Cubic Ag2LaCu from first principles

This crystal was modelled from Mg2LaCu (F-43m) by replacing Mg by Ag.

Method
We optimised the atoms and lattice with plane-wave r2SCAN in our DFT code, keeping the symmetry. We then ran the hybrid HSE06 (VASP) on the result. For comparison we relaxed it with PBEsol (our DFT code) and the machine-learned potential MACE-MPA-0.

Computing times, on virtual CPUs of a shared AMD EPYC server
Method | k-points | One run
r2SCAN (our DFT code) | 9×9×9 | 30 s on 1 CPU
r2SCAN (VASP) | 9×9×9 | not given
PBEsol (our DFT code) | 9×9×9 | 23 s on 1 CPU
LAK (VASP) | 9×9×9 | not given
rMGGAC (VASP) | 9×9×9 | not given
HSE06 (VASP) | 8×8×8 | not given
MACE-MPA-0 | n/a | under 1 s on 1 CPU
One run is the wall time to compute the 4-atom cell from scratch, at fixed geometry with those k-points, plus any analysis of its bands, orbitals and charges, which differs between methods. HSE06 (VASP) takes its exact exchange from every second k-point along each axis.

A machine-learned potential finds that this structure, once disturbed, distorts and gains at least 57 meV per atom. The Fermi velocity is from interpolated bands, which at times puts it 10 to 20% too low. HSE06 tends to make a metal's bands too wide and its moments too large, so a GGA is often nearer to measurement. The density of states is a broadened average over interpolated bands, and can be 20% or more from the value at the Fermi level itself.

Structure
{"space_group": "F-43m (No. 216)", "abc_angstrom": [6.982, 6.982, 6.982], "angles": [90, 90, 90], "sites": [["Ag", "4b", 0, 0, 0.5], ["Ag", "4c", 0.25, 0.25, 0.25], ["Cu", "4d", 0.25, 0.25, 0.75], ["La", "4a", 0, 0, 0]]}

Stability
At 0 K, PBEsol finds it unstable against strain.

Properties
Formation energy (eV/atom): r2SCAN gives −0.075, PBEsol gives −0.065, MACE-MPA-0 gives −0.120
Volume per atom (Å³): r2SCAN gives 21.27, PBEsol gives 20.40, MACE-MPA-0 gives 21.92
Density of states at E_F (states/eV per atom): r2SCAN gives 0.60, HSE06 gives 0.50, PBEsol gives 0.61
Highest phonon at Γ (cm⁻¹): PBEsol gives 145, MACE-MPA-0 gives 121
Mean Fermi velocity (10⁵ m/s): r2SCAN gives 4.7, HSE06 gives 5.5, PBEsol gives 4.6

It has no band gap in r2SCAN. It has none in HSE06 either.